Relaxed structures: Zr

Films of Zr with (11-20) faces were cut to different thicknesses. Each has the bulk's composition, and bare surfaces. The in-plane lattice was held at the bulk's, and all atoms relaxed.

The (11-20) surface of Zr (P63/mmc), 4.8 Å film, relaxed in PBE (VASP):
6
Lattice="5.1789 0 0 0 5.5963 0 0 0 16.231" pbc="T T F"
Zr 3.884 1.162 6.61
Zr 1.295 4.435 6.61
Zr 1.295 1.787 8.116
Zr 3.884 3.809 8.116
Zr 3.884 1.162 9.621
Zr 1.295 4.435 9.621

The (11-20) surface of Zr (P63/mmc), 6.5 Å film, relaxed in PBE (VASP):
8
Lattice="5.1789 0 0 0 5.5963 0 0 0 17.8465" pbc="T T F"
Zr 3.884 1.053 6.656
Zr 1.295 4.544 6.656
Zr 1.295 1.872 8.142
Zr 3.884 3.724 8.142
Zr 3.884 0.926 9.705
Zr 1.295 4.671 9.705
Zr 1.295 1.746 11.191
Zr 3.884 3.851 11.191

The (11-20) surface of Zr (P63/mmc), 8.1 Å film, relaxed in PBE (VASP):
10
Lattice="5.1789 0 0 0 5.5963 0 0 0 19.462" pbc="T T F"
Zr 3.884 1.047 6.656
Zr 1.295 4.549 6.656
Zr 1.295 1.904 8.149
Zr 3.884 3.692 8.149
Zr 3.884 0.943 9.731
Zr 1.295 4.653 9.731
Zr 1.295 1.904 11.313
Zr 3.884 3.692 11.313
Zr 3.884 1.047 12.806
Zr 1.295 4.549 12.806

The (11-20) surface of Zr (P63/mmc), 9.7 Å film, relaxed in PBE (VASP):
12
Lattice="5.1789 0 0 0 5.5963 0 0 0 21.0776" pbc="T T F"
Zr 3.884 1.06 6.641
Zr 1.295 4.536 6.641
Zr 1.295 1.891 8.142
Zr 3.884 3.706 8.142
Zr 3.884 0.957 9.735
Zr 1.295 4.639 9.735
Zr 1.295 1.841 11.343
Zr 3.884 3.755 11.343
Zr 3.884 0.907 12.936
Zr 1.295 4.689 12.936
Zr 1.295 1.738 14.437
Zr 3.884 3.858 14.437
